Monoclinic RuCo4 from first principles

The starting structure is that of Co (Fm-3m), with 1/5 of the Co replaced by Ru in one ordered arrangement.

The geometry is from PBEsol (our DFT code, 420 eV cutoff) under symmetry constraints. Single-point runs followed with r2SCAN (our DFT code). Values from the machine-learned potential PET-OMat-S follow a separate relaxation.

Computing times, on virtual CPUs of a shared Intel Xeon (Granite Rapids) server
Method | k-points | One run
PBEsol (our DFT code) | 16×16×16 | 91 s on 16 CPUs
r2SCAN (our DFT code) | 16×16×16 | 3.4 min on 8 CPUs
PET-OMat-S | n/a | under 1 s on 1 CPU
One run is the wall time to compute the 5-atom cell from scratch, at fixed geometry with those k-points, plus any analysis of its bands, orbitals and charges, which differs between methods.

The density of states is a broadened average over interpolated bands, and can be 20% or more from the value at the Fermi level itself. Bulk RuCo4 was computed with parallel spins. At its relaxed geometry under PBEsol, the lower of two antiparallel starts ends within 15 meV per magnetic atom, so the true order is left open.

data_RuCo4
_symmetry_space_group_name_H-M 'C2/m'
_symmetry_Int_Tables_number 12
_cell_length_a 8.258
_cell_length_b 2.515
_cell_length_c 6.079
_cell_angle_alpha 90
_cell_angle_beta 120.08
_cell_angle_gamma 90
loop_
_atom_site_label
_atom_site_fract_x
_atom_site_fract_y
_atom_site_fract_z
Co1 0.1035 0 0.4094
Co2 0.3041 0 0.2039
Ru1 0 0.5 0

Property | PBEsol | PET-OMat-S | r2SCAN
Formation energy (eV/atom) | 0.122 | 0.122 | n/a
Spin moment per atom (μB) | 0.99 | n/a | 1.63
Volume per atom (Å³) | 10.92 | 11.51 | n/a
Bulk modulus (GPa) | n/a | 161 | n/a
Density of states at E_F (states/eV per atom) | 1.49 | n/a | 0.80

It has no band gap in PBEsol, and the states at the Fermi level are mainly Co d. In Quantum ESPRESSO, PBEsol gives a spin moment per atom of 1.12 μB.

At 0 K, PET-OMat-S finds no imaginary vibration in a supercell of 80 atoms. In PBEsol it is unstable against its elements.